Relaxed structures: TaNbO5

In TaNbO5, one Nb atom in 4 was replaced by W or Re. All runs used one cell of 28 atoms, in which the atoms and the lattice relaxed.

TaNbO5 (P2/m), relaxed in PBEsol (VASP):
{"group": "P2/m", "cell": {"a": 3.837, "b": 7.717, "c": 6.772, "beta": 105.98}, "sites": [["Nb", "2n", 0.3553, 0.5, 0.2084], ["O", "1g", 0.5, 0, 0.5], ["O", "1h", 0.5, 0.5, 0.5], ["O", "2m", 0.1878, 0, 0.8706], ["O", "2n", 0.1869, 0.5, 0.8689], ["O", "4o", 0.341, 0.2506, 0.2001], ["Ta", "2m", 0.3526, 0, 0.2078]]}

TaNbO5 (P2/m), relaxed in LAK (VASP):
{"group": "P2/m", "cell": {"a": 3.863, "b": 7.796, "c": 6.901, "beta": 106.11}, "sites": [["Nb", "2n", 0.3544, 0.5, 0.2107], ["O", "1g", 0.5, 0, 0.5], ["O", "1h", 0.5, 0.5, 0.5], ["O", "2m", 0.1861, 0, 0.8706], ["O", "2n", 0.1861, 0.5, 0.8706], ["O", "4o", 0.3498, 0.2485, 0.2033], ["Ta", "2m", 0.3546, 0, 0.2109]]}

W substituting for Nb in TaNbO5 (P2/m), 1 in 4, relaxed in PBEsol (VASP) (doubtful):
28
Lattice="-1.9714 0 -6.4908 7.6548 0 -0.0512 0 -7.7052 0" pbc="T T T"
O 0.904 -3.853 -5.687
O 4.739 -3.853 -5.746
O 0.897 0 -5.664
O 4.727 0 -5.687
O 2.818 -5.769 -5.228
Nb 2.832 -3.853 -5.163
O 2.818 -1.937 -5.228
Ta 2.818 0 -5.166
O -1.025 -5.767 -5.146
Nb -0.986 -3.853 -5.127
O -1.025 -1.938 -5.146
Ta -1.009 0 -5.126
O 2.862 -3.853 -3.28
O 2.83 0 -3.269
O -0.956 -3.853 -3.19
O -0.981 0 -3.23
O 6.69 -5.748 -1.368
Nb 2.866 -3.853 -1.378
W 6.695 -3.853 -1.387
O 6.69 -1.957 -1.368
Ta 2.852 0 -1.364
Ta 6.685 0 -1.382
O 2.858 -5.769 -1.332
O 2.858 -1.937 -1.332
O 0.917 -3.853 -0.889
O 4.821 -3.853 -0.944
O 4.775 0 -0.872
O 0.943 0 -0.84

W substituting for Nb in TaNbO5 (P2/m), 1 in 4, relaxed in LAK (VASP):
28
Lattice="-1.99 0 -6.6067 7.6954 0 -0.0425 0 -7.7717 0" pbc="T T T"
O 4.758 -3.886 -5.872
O 0.9 -3.886 -5.818
O 0.888 0 -5.754
O 4.738 0 -5.77
O 2.814 -5.837 -5.304
Nb 2.848 -3.886 -5.266
O 2.814 -1.935 -5.304
O -1.048 -5.836 -5.207
Nb -0.999 -3.886 -5.213
O -1.048 -1.935 -5.207
Ta -1.025 0 -5.182
Ta 2.821 0 -5.215
O 2.901 -3.886 -3.351
O 2.837 0 -3.312
O 6.703 0 -3.312
O -0.952 -3.886 -3.239
O 2.869 -5.837 -1.36
O 6.729 -5.797 -1.397
Nb 2.889 -3.886 -1.439
W 6.742 -3.886 -1.435
O 6.729 -1.974 -1.397
O 2.869 -1.935 -1.36
Ta 2.864 0 -1.389
Ta 6.717 0 -1.405
O 4.865 -3.886 -0.956
O 0.912 -3.886 -0.907
O 4.8 0 -0.876
O 0.943 0 -0.839
